Relaxed structures: Ge4S2SeTe

In Ge4S2SeTe, every Ge atom was replaced by Cd, Sn or Pb. Each began in the structure of Ge4S2SeTe, and the atoms and the lattice relaxed within its symmetry.

Ge4S2SeTe (I-4m2), unstable to distortion according to a learned potential, relaxed in r2SCAN (VASP):
{"group": "I-4m2", "cell": {"a": 5.632, "c": 11.159}, "sites": [["Ge", "4e", 0, 0, 0.2419], ["Ge", "4f", 0, 0.5, 0.014], ["S", "2a", 0, 0, 0], ["S", "2c", 0, 0.5, 0.25], ["Se", "2b", 0, 0, 0.5], ["Te", "2d", 0, 0.5, 0.75]]}

Cd4S2SeTe (I-4m2), unstable to distortion according to a learned potential, relaxed in PBE (VASP):
{"group": "I-4m2", "cell": {"a": 5.76, "c": 11.399}, "sites": [["Cd", "4e", 0, 0, 0.2409], ["Cd", "4f", 0, 0.5, 0.0166], ["S", "2a", 0, 0, 0], ["S", "2c", 0, 0.5, 0.25], ["Se", "2b", 0, 0, 0.5], ["Te", "2d", 0, 0.5, 0.75]]}

Sn4S2SeTe (I-4m2), unstable to distortion according to a learned potential, relaxed in PBE (VASP):
{"group": "I-4m2", "cell": {"a": 6.083, "c": 12.049}, "sites": [["S", "2a", 0, 0, 0], ["S", "2c", 0, 0.5, 0.25], ["Se", "2b", 0, 0, 0.5], ["Sn", "4e", 0, 0, 0.2425], ["Sn", "4f", 0, 0.5, 0.0141], ["Te", "2d", 0, 0.5, 0.75]]}

Pb4S2SeTe (I-4m2), unstable to distortion according to a learned potential, relaxed in PBE (VASP):
{"group": "I-4m2", "cell": {"a": 6.236, "c": 12.371}, "sites": [["Pb", "4e", 0, 0, 0.2428], ["Pb", "4f", 0, 0.5, 0.0139], ["S", "2a", 0, 0, 0], ["S", "2c", 0, 0.5, 0.25], ["Se", "2b", 0, 0, 0.5], ["Te", "2d", 0, 0.5, 0.75]]}

Sn4S2SeTe (I-4m2), held on the lattice of Ge4S2SeTe, relaxed in r2SCAN (VASP):
{"group": "I-4m2", "cell": {"a": 5.632, "c": 11.161}, "sites": [["S", "2a", 0, 0, 0], ["S", "2c", 0, 0.5, 0.25], ["Se", "2b", 0, 0, 0.5], ["Sn", "4e", 0, 0, 0.2438], ["Sn", "4f", 0, 0.5, 0.0129], ["Te", "2d", 0, 0.5, 0.75]]}

Sn4S2SeTe (I-4m2), held on the lattice of Ge4S2SeTe, relaxed in PBE (VASP):
{"group": "I-4m2", "cell": {"a": 5.677, "c": 11.247}, "sites": [["S", "2a", 0, 0, 0], ["S", "2c", 0, 0.5, 0.25], ["Se", "2b", 0, 0, 0.5], ["Sn", "4e", 0, 0, 0.2435], ["Sn", "4f", 0, 0.5, 0.0132], ["Te", "2d", 0, 0.5, 0.75]]}
